Zn6P3As (R-3m)

The starting structure is that of Zn3P2 (Pn-3m), with 1/4 of the P replaced by As in one ordered arrangement.

Method
Structure relaxed by PBEsol in the program VASP. Relaxed separately: the machine-learned potential PET-OMat-S.

Computing times, on virtual CPUs of a shared server
Method | k-points | One run
PBEsol (VASP) | 5×5×5 | 2.5 min on 1 CPU
PET-OMat-S | n/a | under 1 s on 1 CPU
One run is the wall time to compute the 10-atom cell from scratch, at fixed geometry with those k-points, plus any analysis of its bands, orbitals and charges, which differs between methods.

A machine-learned potential finds that this structure, once disturbed, distorts and gains at least 126 meV per atom. The density of states is a broadened average over interpolated bands, and can be 20% or more from the value at the Fermi level itself. The formation energy's elemental references include orthorhombic P.

Structure
Trigonal, R-3m (No. 166, hexagonal axes), with a = 8.086 Å, c = 9.688 Å
P 9d (0, 1/2, 1/2)
Zn 18h (0.1622, 0.3245, 0.087)
As 3b (0, 0, 1/2)

Properties
Method | Formation energy (eV/atom) | Volume per atom (Å³) | Bulk modulus (GPa) | Density of states at E_F (states/eV per atom)
PBEsol | 0.028 | 18.28 | n/a | 0.16
PET-OMat-S | −0.006 | 19.29 | 67 | n/a

It has no band gap in PBEsol, and the states at the Fermi level are mainly P p, Zn s and As p.

Stability
At 0 K, PET-OMat-S finds it unstable, with imaginary vibration at the zone centre (down to 68i cm⁻¹). In PBEsol it is unstable against its elements.